Relaxed structures: Ni2AuGa

Films of Ni2AuGa were cut with (001) or (100) faces. Each has the bulk's composition, and bare surfaces. Indices refer to the conventional cell of the ordered crystal (Pmma). The in-plane lattice was held at the bulk's, and all atoms relaxed.

Ni2AuGa (Pmma), relaxed in PBEsol:
{"group": "Pmma", "cell": {"a": 5.933, "b": 2.795, "c": 6.136}, "sites": [["Au", "2f", 0.25, 0.5, 0.4797], ["Ga", "2f", 0.25, 0.5, 0.0271], ["Ni", "4i", 0.0284, 0, 0.7812]]}

The (001) surface of Ni2AuGa (Pmma), 12.3 Å film, relaxed in r2SCAN:
16
Lattice="5.9309 0 0 0 2.8111 0 0 0 25.0072" pbc="T T F"
Au 4.448 1.406 6.364
Ni 3.156 0 8.132
Ni 5.741 0 8.132
Ga 1.483 1.406 9.133
Ga 4.448 1.406 9.643
Ni 0.201 0 10.745
Ni 2.765 0 10.745
Au 4.448 1.406 12.38
Au 1.483 1.406 12.627
Ni 3.166 0 14.262
Ni 5.73 0 14.262
Ga 1.483 1.406 15.364
Ga 4.448 1.406 15.874
Ni 0.19 0 16.876
Ni 2.775 0 16.876
Au 1.483 1.406 18.643

The (001) surface of Ni2AuGa (Pmma), 12.3 Å film, relaxed in PBEsol:
16
Lattice="5.9319 0 0 0 2.7953 0 0 0 25.0072" pbc="T T F"
Au 4.449 1.398 6.41
Ni 3.153 0 8.155
Ni 5.745 0 8.155
Ga 1.483 1.398 9.159
Ga 4.449 1.398 9.663
Ni 0.202 0 10.77
Ni 2.764 0 10.77
Au 4.449 1.398 12.377
Au 1.483 1.398 12.63
Ni 3.168 0 14.238
Ni 5.73 0 14.238
Ga 1.483 1.398 15.344
Ga 4.449 1.398 15.848
Ni 0.187 0 16.853
Ni 2.779 0 16.853
Au 1.483 1.398 18.597

The (100) surface of Ni2AuGa (Pmma), 8.9 Å film, relaxed in r2SCAN:
12
Lattice="2.8111 0 0 0 6.1841 0 0 0 21.5484" pbc="T T F"
Ni 0 4.828 6.787
Ga 1.406 0.257 7.756
Au 1.406 2.9 7.778
Ni 0 4.831 9.172
Ni 0 1.341 9.45
Au 1.406 3.192 10.774
Ga 1.406 6.02 10.774
Ni 0 1.341 12.098
Ni 0 4.831 12.376
Ga 1.406 0.257 13.792
Au 1.406 2.9 13.771
Ni 0 4.828 14.762

The (100) surface of Ni2AuGa (Pmma), 8.9 Å film, relaxed in PBEsol:
12
Lattice="2.7953 0 0 0 6.1366 0 0 0 21.5484" pbc="T T F"
Ni 0 4.782 6.766
Ga 1.398 0.263 7.737
Au 1.398 2.886 7.799
Ni 0 4.792 9.156
Ni 0 1.331 9.456
Au 1.398 3.173 10.774
Ga 1.398 5.961 10.774
Ni 0 1.331 12.093
Ni 0 4.792 12.392
Au 1.398 2.886 13.749
Ga 1.398 0.263 13.811
Ni 0 4.782 14.783
